Relaxed structures: HfGeO4

One point defect at a time was put into HfGeO4: Ge vacancy; Ge-on-Hf antisite; O interstitial. The perfect cell has 24 atoms. Its lattice was held, and the atoms relaxed.

A neutral Ge vacancy in HfGeO4 (Cmmm), 24-atom cell, spin-polarized, relaxed in PBE (Quantum ESPRESSO):
{"group": "C2/m", "cell": {"a": 14.035, "b": 6.57, "c": 6.713, "beta": 118.57}, "sites": [["Ge", "2a", 0, 0, 0], ["Ge", "4i", 0.2347, 0, 0.2161], ["Hf", "4i", 0.1175, 0, 0.6143], ["Hf", "4i", 0.121, 0.5, 0.1828], ["O", "4g", 0, 0.2961, 0], ["O", "4h", 0, 0.2003, 0.5], ["O", "4i", 0.1151, 0, 0.9275], ["O", "4i", 0.1204, 0, 0.2998], ["O", "4i", 0.1552, 0.5, 0.4989], ["O", "4i", 0.1663, 0.5, 0.9098], ["O", "8j", 0.2434, 0.2926, 0.2316]]}

A neutral Ge-on-Hf antisite in HfGeO4 (Cmmm), 24-atom cell, relaxed in PBE (Quantum ESPRESSO):
{"group": "Immm", "cell": {"a": 6.57, "b": 6.713, "c": 12.326}, "sites": [["Ge", "2d", 0, 0.5, 0], ["Ge", "4i", 0, 0, 0.1251], ["Ge", "4i", 0, 0, 0.3788], ["Hf", "2b", 0, 0.5, 0.5], ["Hf", "4j", 0, 0.5, 0.2462], ["O", "4g", 0, 0.1897, 0], ["O", "4h", 0, 0.1855, 0.5], ["O", "8l", 0, 0.1828, 0.2542], ["O", "8m", 0.1973, 0.5, 0.1153], ["O", "8m", 0.2083, 0.5, 0.3731]]}

A neutral O interstitial in HfGeO4 (Cmmm), 24-atom cell, relaxed in PBE (Quantum ESPRESSO):
25
Lattice="0 0 -6.5705 0 -6.7132 0 -6.1628 -3.3566 3.2852" pbc="T T T"
O -0.044 -6.337 -4.957
O -0.02 -3.861 -4.977
O -3.041 -6.275 -4.94
Ge -1.545 -5.019 -4.908
O -3.041 -3.794 -4.94
Hf -3.041 -1.676 -4.94
O -1.432 -1.848 -3.631
O -4.561 -8.407 -3.523
O -4.535 -5.036 -3.05
O -1.446 -4.886 -3.019
O -2.478 -7.018 -2.105
Hf -6.106 -5.131 -1.723
Hf -3.041 -4.938 -1.655
O -3.041 -2.85 -1.655
Ge -1.345 -1.804 -1.7
Ge -4.737 -8.517 -1.61
O -3.603 -7.019 -1.205
O -1.546 -5.036 -0.259
O -4.635 -4.886 -0.291
O -1.52 -1.694 0.213
O -4.649 -8.561 0.321
O -6.038 -6.336 1.648
Ge -4.536 -5.019 1.599
Hf -6.138 -8.487 1.698
O -6.061 -3.861 1.667
